Relaxed structures: In2Ga3AlAs6

In In2Ga3AlAs6, one Ga atom in 6 (site 1 of 2) was replaced by Mg or Sn. All runs used one cell of 24 atoms, in which the atoms and the lattice relaxed.

In2Ga3AlAs6 (P2), relaxed in SOGGA (VASP):
{"group": "P2", "cell": {"a": 5.785, "b": 5.812, "c": 9.112, "beta": 108.5}, "sites": [["Al", "1a", 0, 0.5, 0], ["As", "1b", 0, 0.2247, 0.5], ["As", "1d", 0.5, 0.7753, 0.5], ["As", "2e", 0.1611, 0.7575, 0.8416], ["As", "2e", 0.3194, 0.2425, 0.1585], ["Ga", "1c", 0.5, 0.0001, 0], ["Ga", "2e", 0.1637, 0.9999, 0.3274], ["In", "2e", 0.3337, 0.5, 0.6674]]}

Mg substituting for Ga (site 1 of 2) in In2Ga3AlAs6 (P2), 1 in 6, relaxed in r2SCAN (VASP):
24
Lattice="5.8149 -0.0037 5.823 -5.786 0.0033 5.7942 2.9055 -8.8643 0.0075" pbc="T T T"
As 1.519 -7.461 1.378
As 1.395 -1.407 1.422
Al 2.892 -8.843 2.893
In 0.02 -5.941 2.889
In 2.904 -2.975 2.914
As 4.342 -7.519 4.418
As -1.534 -7.415 4.411
As 4.427 -1.43 4.399
As -1.431 -1.303 4.36
As 1.509 -4.543 4.487
Ga -0.01 -8.822 5.79
Ga 2.958 -6.002 5.8
Ga -2.913 -5.925 5.818
Mg 0.018 -2.877 5.794
Ga 5.817 -2.909 5.828
Ga 2.946 -0.03 5.833
As -1.46 -4.507 7.142
As 4.366 -4.435 7.139
As 1.534 -7.467 7.233
As 1.447 -1.33 7.263
Al 2.943 -8.852 8.737
In 0.014 -5.931 8.729
In 2.924 -2.903 8.718
As 1.476 -4.413 10.3

Mg substituting for Ga (site 1 of 2) in In2Ga3AlAs6 (P2), 1 in 6, relaxed in PBEsol (VASP):
24
Lattice="5.8033 -0.0052 5.8133 -5.7742 0.004 5.7843 2.9013 -8.8538 0.0081" pbc="T T T"
As 1.512 -7.45 1.369
As 1.396 -1.413 1.421
Al 2.889 -8.828 2.885
In 0.021 -5.937 2.884
In 2.9 -2.98 2.908
As 4.341 -7.509 4.412
As -1.529 -7.398 4.411
As 4.413 -1.436 4.392
As -1.435 -1.294 4.355
As 1.509 -4.544 4.48
Ga -0.015 -8.81 5.789
Ga 2.957 -5.999 5.793
Ga -2.913 -5.913 5.807
Mg 0.02 -2.869 5.779
Ga 5.804 -2.907 5.817
Ga 2.939 -0.034 5.819
As -1.452 -4.503 7.128
As 4.36 -4.432 7.13
As 1.531 -7.457 7.221
As 1.45 -1.331 7.253
Al 2.939 -8.841 8.728
In 0.018 -5.922 8.714
In 2.924 -2.902 8.704
As 1.474 -4.404 10.279

Mg substituting for Ga (site 1 of 2) in In2Ga3AlAs6 (P2), 1 in 6, relaxed in SOGGA (VASP):
24
Lattice="5.7838 -0.006 5.7934 -5.7527 0.0047 5.7624 2.8922 -8.8256 0.0088" pbc="T T T"
As 1.509 -7.424 1.361
As 1.392 -1.41 1.418
Al 2.882 -8.798 2.875
In 0.023 -5.919 2.874
In 2.891 -2.973 2.899
As -1.436 -1.285 4.337
As 4.331 -7.489 4.4
As -1.525 -7.372 4.397
As 4.4 -1.435 4.38
As 1.508 -4.535 4.467
Ga -0.018 -8.779 5.769
Ga 2.952 -5.985 5.775
Ga -2.904 -5.889 5.783
Mg 0.021 -2.856 5.752
Ga 5.786 -2.898 5.8
Ga 2.934 -0.036 5.799
As -1.445 -4.488 7.1
As 4.348 -4.421 7.104
As 1.526 -7.434 7.194
As 1.448 -1.325 7.226
Al 2.93 -8.813 8.698
In 0.021 -5.903 8.683
In 2.915 -2.895 8.671
As 1.469 -4.388 10.242

Sn substituting for Ga (site 1 of 2) in In2Ga3AlAs6 (P2), 1 in 6, relaxed in r2SCAN (VASP):
24
Lattice="5.8847 -0.0057 5.8729 -5.8932 0.0055 5.8813 2.9528 -8.8091 -0.0019" pbc="T T T"
As 1.538 -7.416 1.42
As 1.4 -1.389 1.429
Al 2.962 -8.784 2.91
In -0.015 -5.908 2.906
In 2.945 -2.888 2.937
As 4.383 -7.457 4.45
As 4.497 -1.405 4.443
As -1.507 -1.286 4.375
As -1.555 -7.374 4.455
As 1.568 -4.508 4.478
Ga -0.043 -8.756 5.892
Ga 5.938 -8.811 5.858
Ga 2.996 -5.978 5.885
Ga -2.996 -5.929 5.863
Sn -0.006 -2.888 5.873
Ga 5.892 -2.884 5.872
As 4.423 -4.404 7.188
As 1.54 -7.416 7.308
As -1.561 -4.496 7.286
As 1.486 -1.305 7.388
Al 2.934 -8.779 8.842
In 0.02 -5.915 8.848
In 2.943 -2.965 8.81
As 1.458 -4.389 10.432

Sn substituting for Ga (site 1 of 2) in In2Ga3AlAs6 (P2), 1 in 6, relaxed in PBEsol (VASP):
24
Lattice="5.8745 0.0035 5.8727 -5.8819 -0.0021 5.88 2.9349 -8.7694 -0.0029" pbc="T T T"
As 1.523 -7.378 1.416
As 1.397 -1.385 1.42
Al 2.949 -8.744 2.908
In -0.03 -5.883 2.907
In 2.934 -2.865 2.937
As 4.482 -1.392 4.444
As -1.504 -1.294 4.373
As -1.551 -7.356 4.454
As 4.358 -7.408 4.451
As 1.55 -4.48 4.474
Ga 5.914 -8.758 5.851
Ga -0.047 -8.732 5.896
Ga -2.99 -5.912 5.857
Ga 2.976 -5.94 5.895
Sn -0.004 -2.871 5.883
Ga 5.874 -2.866 5.872
As 4.408 -4.379 7.185
As 1.521 -7.381 7.299
As -1.562 -4.477 7.283
As 1.496 -1.294 7.385
Al 2.914 -8.738 8.838
In 0.013 -5.89 8.846
In 2.934 -2.96 8.813
As 1.448 -4.374 10.43

Sn substituting for Ga (site 1 of 2) in In2Ga3AlAs6 (P2), 1 in 6, relaxed in SOGGA (VASP):
24
Lattice="5.8561 -0.0034 5.8581 -5.8636 0.0031 5.8656 2.9348 -8.7116 -0.0016" pbc="T T T"
As 1.528 -7.331 1.414
As 1.394 -1.378 1.417
Al 2.949 -8.689 2.903
In -0.02 -5.843 2.898
In 2.929 -2.849 2.928
As 4.353 -7.366 4.444
As -1.538 -7.3 4.447
As 4.468 -1.386 4.437
As -1.504 -1.28 4.363
As 1.552 -4.451 4.465
Ga 5.906 -8.704 5.838
Ga -2.974 -5.867 5.843
Ga -0.043 -8.672 5.881
Ga 2.972 -5.904 5.878
Ga 5.855 -2.852 5.856
Sn -0.001 -2.847 5.864
As 4.399 -4.356 7.167
As 1.523 -7.335 7.282
As -1.549 -4.445 7.266
As 1.495 -1.285 7.368
Al 2.914 -8.681 8.818
In 0.02 -5.851 8.826
In 2.926 -2.948 8.79
As 1.446 -4.346 10.41
